Relaxed structures: Ti2IrRh9

One point defect at a time was put into Ti2IrRh9: Ti vacancy; Rh vacancy (site 4 of 4); Ti-on-Ir antisite. The perfect cell has 48 atoms. Its lattice was held, and the atoms relaxed.

Ti2IrRh9 (P4/mmm), relaxed in r2SCAN:
{"group": "P4/mmm", "cell": {"a": 3.806, "c": 11.536}, "sites": [["Ir", "1a", 0, 0, 0], ["Rh", "1c", 0.5, 0.5, 0], ["Rh", "2e", 0, 0.5, 0.5], ["Rh", "2h", 0.5, 0.5, 0.3321], ["Rh", "4i", 0, 0.5, 0.1646], ["Ti", "2g", 0, 0, 0.339]]}

Ti2IrRh9 (P4/mmm), relaxed in PBEsol:
{"group": "P4/mmm", "cell": {"a": 3.786, "c": 11.473}, "sites": [["Ir", "1a", 0, 0, 0], ["Rh", "1c", 0.5, 0.5, 0], ["Rh", "2e", 0, 0.5, 0.5], ["Rh", "2h", 0.5, 0.5, 0.3322], ["Rh", "4i", 0, 0.5, 0.1646], ["Ti", "2g", 0, 0, 0.3389]]}

Ti2IrRh9 (P4/mmm), relaxed in r2SCAN+SOC:
{"group": "P4/mmm", "cell": {"a": 3.808, "c": 11.528}, "sites": [["Ir", "1a", 0, 0, 0], ["Rh", "1c", 0.5, 0.5, 0], ["Rh", "2e", 0, 0.5, 0.5], ["Rh", "2h", 0.5, 0.5, 0.3322], ["Rh", "4i", 0, 0.5, 0.1648], ["Ti", "2g", 0, 0, 0.3387]]}

A neutral Ti vacancy in Ti2IrRh9 (P4/mmm), 48-atom cell, relaxed in r2SCAN:
{"group": "I4mm", "cell": {"a": 7.612, "c": 23.072}, "sites": [["Ir", "2a", 0, 0, 0.0008], ["Ir", "2a", 0, 0, 0.4998], ["Ir", "4b", 0, 0.5, 0.0017], ["Rh", "8c", 0.2486, 0.2486, 0.1662], ["Rh", "8c", 0.2499, 0.2499, 0], ["Rh", "8c", 0.25, 0.25, 0.3341], ["Rh", "8d", 0, 0.2482, 0.2493], ["Rh", "8d", 0, 0.2491, 0.7497], ["Rh", "8d", 0, 0.2495, 0.5824], ["Rh", "8d", 0, 0.2499, 0.0829], ["Rh", "8d", 0, 0.2502, 0.4181], ["Rh", "8d", 0, 0.2503, 0.9177], ["Ti", "2a", 0, 0, 0.3305], ["Ti", "2a", 0, 0, 0.669], ["Ti", "2a", 0, 0, 0.8314], ["Ti", "4b", 0, 0.5, 0.1699], ["Ti", "4b", 0, 0.5, 0.3272]]}

A neutral Ti vacancy in Ti2IrRh9 (P4/mmm), 48-atom cell, relaxed in PBEsol:
{"group": "I4mm", "cell": {"a": 7.573, "c": 22.945}, "sites": [["Ir", "2a", 0, 0, 0.0008], ["Ir", "2a", 0, 0, 0.4999], ["Ir", "4b", 0, 0.5, 0.0016], ["Rh", "8c", 0.2484, 0.2484, 0.1661], ["Rh", "8c", 0.2499, 0.2499, 0], ["Rh", "8c", 0.25, 0.25, 0.3341], ["Rh", "8d", 0, 0.2481, 0.2493], ["Rh", "8d", 0, 0.2493, 0.7497], ["Rh", "8d", 0, 0.2496, 0.5825], ["Rh", "8d", 0, 0.2497, 0.0829], ["Rh", "8d", 0, 0.2501, 0.4181], ["Rh", "8d", 0, 0.2502, 0.9177], ["Ti", "2a", 0, 0, 0.3304], ["Ti", "2a", 0, 0, 0.6691], ["Ti", "2a", 0, 0, 0.8313], ["Ti", "4b", 0, 0.5, 0.1698], ["Ti", "4b", 0, 0.5, 0.3275]]}

A neutral Rh vacancy (site 4 of 4) in Ti2IrRh9 (P4/mmm), 48-atom cell, relaxed in r2SCAN:
{"group": "Imm2", "cell": {"a": 7.612, "b": 7.612, "c": 23.072}, "sites": [["Ir", "4c", 0.2473, 0, 0.2516], ["Ir", "4c", 0.2496, 0.5, 0.2499], ["Rh", "2a", 0, 0, 0.0005], ["Rh", "2a", 0, 0, 0.1688], ["Rh", "2a", 0, 0, 0.4988], ["Rh", "2a", 0, 0, 0.6674], ["Rh", "2a", 0, 0, 0.8327], ["Rh", "2b", 0, 0.5, 0.1694], ["Rh", "2b", 0, 0.5, 0.3318], ["Rh", "2b", 0, 0.5, 0.4995], ["Rh", "2b", 0, 0.5, 0.6681], ["Rh", "2b", 0, 0.5, 0.832], ["Rh", "2b", 0, 0.5, 0.9992], ["Rh", "4d", 0, 0.2439, 0.2513], ["Rh", "4d", 0, 0.2494, 0.7498], ["Rh", "4d", 0, 0.2499, 0.5836], ["Rh", "4d", 0, 0.2503, 0.9162], ["Rh", "4d", 0, 0.251, 0.4149], ["Rh", "4d", 0, 0.2512, 0.0842], ["Rh", "8e", 0.2496, 0.2504, 0.9998], ["Rh", "8e", 0.2497, 0.2502, 0.1677], ["Rh", "8e", 0.2499, 0.25, 0.3321], ["Ti", "4c", 0.2442, 0, 0.4175], ["Ti", "4c", 0.2465, 0, 0.92], ["Ti", "4c", 0.2492, 0.5, 0.581], ["Ti", "4c", 0.2499, 0.5, 0.0806]]}

A neutral Rh vacancy (site 4 of 4) in Ti2IrRh9 (P4/mmm), 48-atom cell, relaxed in PBEsol:
{"group": "Imm2", "cell": {"a": 7.573, "b": 7.573, "c": 22.945}, "sites": [["Ir", "4c", 0.2473, 0.5, 0.2515], ["Ir", "4c", 0.2496, 0, 0.2499], ["Rh", "2a", 0, 0, 0.1694], ["Rh", "2a", 0, 0, 0.3319], ["Rh", "2a", 0, 0, 0.4995], ["Rh", "2a", 0, 0, 0.6684], ["Rh", "2a", 0, 0, 0.8321], ["Rh", "2a", 0, 0, 0.9992], ["Rh", "2b", 0, 0.5, 0.0005], ["Rh", "2b", 0, 0.5, 0.1688], ["Rh", "2b", 0, 0.5, 0.4989], ["Rh", "2b", 0, 0.5, 0.6675], ["Rh", "2b", 0, 0.5, 0.8327], ["Rh", "4d", 0, 0.2488, 0.415], ["Rh", "4d", 0, 0.2489, 0.0842], ["Rh", "4d", 0, 0.2495, 0.9162], ["Rh", "4d", 0, 0.2501, 0.5837], ["Rh", "4d", 0, 0.2506, 0.7498], ["Rh", "4d", 0, 0.2556, 0.2513], ["Rh", "8e", 0.2496, 0.2495, 0.9998], ["Rh", "8e", 0.2498, 0.2499, 0.1677], ["Rh", "8e", 0.2498, 0.25, 0.332], ["Ti", "4c", 0.2441, 0.5, 0.4175], ["Ti", "4c", 0.2469, 0.5, 0.9199], ["Ti", "4c", 0.2492, 0, 0.5809], ["Ti", "4c", 0.2499, 0, 0.0806]]}

A neutral Ti-on-Ir antisite in Ti2IrRh9 (P4/mmm), 48-atom cell, relaxed in r2SCAN:
{"group": "I4/mmm", "cell": {"a": 7.612, "c": 23.072}, "sites": [["Ir", "2b", 0, 0, 0.5], ["Ir", "4c", 0, 0.5, 0], ["Rh", "8h", 0.2497, 0.2497, 0], ["Rh", "16m", 0.25, 0.25, 0.3339], ["Rh", "16n", 0, 0.2486, 0.4177], ["Rh", "16n", 0, 0.2501, 0.2498], ["Rh", "16n", 0, 0.2528, 0.0822], ["Ti", "2a", 0, 0, 0], ["Ti", "4e", 0, 0, 0.1688], ["Ti", "4e", 0, 0, 0.3305], ["Ti", "8g", 0, 0.5, 0.1688]]}

A neutral Ti-on-Ir antisite in Ti2IrRh9 (P4/mmm), 48-atom cell, relaxed in PBEsol:
{"group": "I4/mmm", "cell": {"a": 7.573, "c": 22.945}, "sites": [["Ir", "2b", 0, 0, 0.5], ["Ir", "4c", 0, 0.5, 0], ["Rh", "8h", 0.25, 0.25, 0], ["Rh", "16m", 0.25, 0.25, 0.3339], ["Rh", "16n", 0, 0.2486, 0.4177], ["Rh", "16n", 0, 0.2501, 0.2498], ["Rh", "16n", 0, 0.2527, 0.0823], ["Ti", "2a", 0, 0, 0], ["Ti", "4e", 0, 0, 0.1688], ["Ti", "4e", 0, 0, 0.3304], ["Ti", "8g", 0, 0.5, 0.1687]]}

A neutral Ti-on-Ir antisite in Ti2IrRh9 (P4/mmm), 48-atom cell, relaxed in r2SCAN+SOC:
{"group": "I4/mmm", "cell": {"a": 7.617, "c": 23.057}, "sites": [["Ir", "2b", 0, 0, 0.5], ["Ir", "4c", 0, 0.5, 0], ["Rh", "8h", 0.2497, 0.2497, 0], ["Rh", "16m", 0.25, 0.25, 0.3339], ["Rh", "16n", 0, 0.2487, 0.4176], ["Rh", "16n", 0, 0.25, 0.2498], ["Rh", "16n", 0, 0.2527, 0.0823], ["Ti", "2a", 0, 0, 0], ["Ti", "4e", 0, 0, 0.1685], ["Ti", "4e", 0, 0, 0.3307], ["Ti", "8g", 0, 0.5, 0.1688]]}
